HfTiGe2C4 (P3m1)

This crystal was derived from HfTiSi2C4 (P3m1; itself made from SiC by substitution) by replacing Si by Ge.

Method
Structure relaxed by r2SCAN in our DFT code. Relaxed separately: the hybrid HSE06 (our DFT code) and PBEsol (our DFT code).

Computing times, on virtual CPUs of a shared Intel Xeon server
Method | k-points | One run
r2SCAN (our DFT code) | 10×10×3 | 80 s on 1 CPU
PBEsol (our DFT code) | 10×10×3 | 45 s on 1 CPU
r2SCAN+D3(BJ) (our DFT code) | 10×10×3 | 40 s on 1 CPU
MS0 (VASP) | 10×10×3 | not given
DD-PBE0 (VASP) | 5×5×2 | not given
HSE06 (our DFT code) | 5×5×2 | 1.7 min on 1 CPU
RPA@r2SCAN (VASP) | n/a | not given
PBEsol+DMFT (w2dynamics) | 16×16×4 | not given
One run is the wall time to compute the 8-atom cell from scratch, at fixed geometry with those k-points, plus any analysis of its bands, orbitals and charges, which differs between methods. One run of DD-PBE0 (VASP) leaves out the run for its permittivity. Semilocal runs correct the energies, forces and stresses of HSE06 (our DFT code) for a coarse k-mesh, and a single run's time leaves them out. The RPA's time for a cell covers about twenty starts of its program, on the primitive cell and several k-meshes, which count as one run. DMFT's k-points and times are for primitive cells, which can have fewer atoms, and one run covers its bands and all the iterations of its loop.

The formation energy's elemental references include diamond-cubic C. The HSE06 k-mesh is coarse, which can put its gap about 0.05 eV off.

Properties
Property | r2SCAN | HSE06 | PBEsol
Band gap (eV) | 1.50 | 1.98 | 1.14
Formation energy (eV/atom) | 0.088 | 0.165 | 0.225
Volume per atom (Å³) | 13.31 | 13.26 | 13.15
Mean static permittivity | 16.8 | n/a | n/a
Bulk modulus (GPa) | n/a | 169 | 162
Harmonic-mean electron mass (m_e) | n/a | 0.709 | n/a

In r2SCAN the gap is indirect; the conduction edge is mainly Ti d and Hf d. Dynamical mean-field theory (PBEsol+DMFT in w2dynamics; U = 3.7 eV and J = 0.57 eV on Ti d) describes the paramagnet at 600 K. Such results depend on U and J, and a gap is typically 0.6 eV off. The paramagnet is an insulator, whose states are 13% Ti d just below the gap and 41% just above. It has a gap of about 1.2 eV and no large unscreened d moment.

Stability
At 0 K, r2SCAN finds no imaginary vibration at the zone centre. In r2SCAN it is unstable against its elements. The RPA's numerical error is about 5 meV per atom in a crystal with a clear gap and 15 in one without, or at times three times that, so it doesn't resolve smaller differences. In RPA@r2SCAN (VASP), at the r2SCAN geometry, this crystal's formation energy from the elements is 0.156 eV/atom.

Structure
data_HfTiGe2C4
_symmetry_space_group_name_H-M 'P3m1'
_symmetry_Int_Tables_number 156
_cell_length_a 3.329
_cell_length_b 3.329
_cell_length_c 11.094
_cell_angle_alpha 90
_cell_angle_beta 90
_cell_angle_gamma 120
loop_
_atom_site_label
_atom_site_fract_x
_atom_site_fract_y
_atom_site_fract_z
C1 0 0 0.7512
C2 0.6667 0.3333 0.2383
C3 0.3333 0.6667 0.5146
C4 0.3333 0.6667 0.9989
Ge1 0.3333 0.6667 0.6946
Ge2 0.3333 0.6667 0.1798
Ti1 0 0 0.9373
Hf1 0.6667 0.3333 0.4374

Hf has 4 C at 2.10 to 2.21 Å; Ti has 4 C at 2.04 to 2.06 Å; Ge has 4 C at 2.00 to 2.03 Å.